Crystal record: Mg12As6BiP (R-3m)

This crystal was derived from Cd6As3Sb (R-3m; itself made from Cd3As2 by substitution) by replacing Sb by P, then replacing Cd by Mg, then replacing 50% of the P by Bi in an ordered pattern.

The geometry is from PBEsol (VASP, 450 eV cutoff) under symmetry constraints. Values from the machine-learned potential PET-OMAD-S follow a separate relaxation.

Computing times, on virtual CPUs of a shared server
Method | k-points | One run
PBEsol (VASP) | 4×4×4 | 2.4 min on 2 CPUs
SCAN (VASP) | 4×4×4 | 6.1 min on 2 CPUs
PET-OMAD-S | n/a | under 1 s on 1 CPU
One run is the wall time to compute the 20-atom cell from scratch, at fixed geometry with those k-points, plus any analysis of its bands, orbitals and charges, which differs between methods.

A machine-learned potential finds that this structure, once disturbed, distorts and gains at least 92 meV per atom. The formation energy's elemental references include orthorhombic P.

The crystal is trigonal (R-3m). Its primitive cell in POSCAR format:
Mg12As6BiP
1.0
4.4282 7.6698 0
4.4282 -7.6698 0
0 -5.1132 -7.0666
As Mg Bi P
6 12 1 1
Direct
0.75 0.25 0.75
0.25 0.75 0.25
0.75 0.75 0.75
0.25 0.25 0.25
0.25 0.25 0.75
0.75 0.75 0.25
0.8856 0.1144 0.1289
0.3746 0.6254 0.6302
0.3577 0.1144 0.1289
0.8809 0.6254 0.6302
0.6144 0.3856 0.3711
0.1254 0.8746 0.8698
0.1423 0.3856 0.3711
0.6191 0.8746 0.8698
0.6144 0.8577 0.3711
0.1254 0.3809 0.8698
0.8856 0.6423 0.1289
0.3746 0.1191 0.6302
0.75 0.25 0.25
0.25 0.75 0.75

Method | Formation energy (eV/atom) | Volume per atom (Å³) | Bulk modulus (GPa)
PBEsol | −0.386 | 24.00 | n/a
PET-OMAD-S | −0.387 | 23.97 | 48

It has no band gap in PBEsol.

At 0 K, PET-OMAD-S finds it unstable, with imaginary vibration at the zone centre (down to 68i cm⁻¹).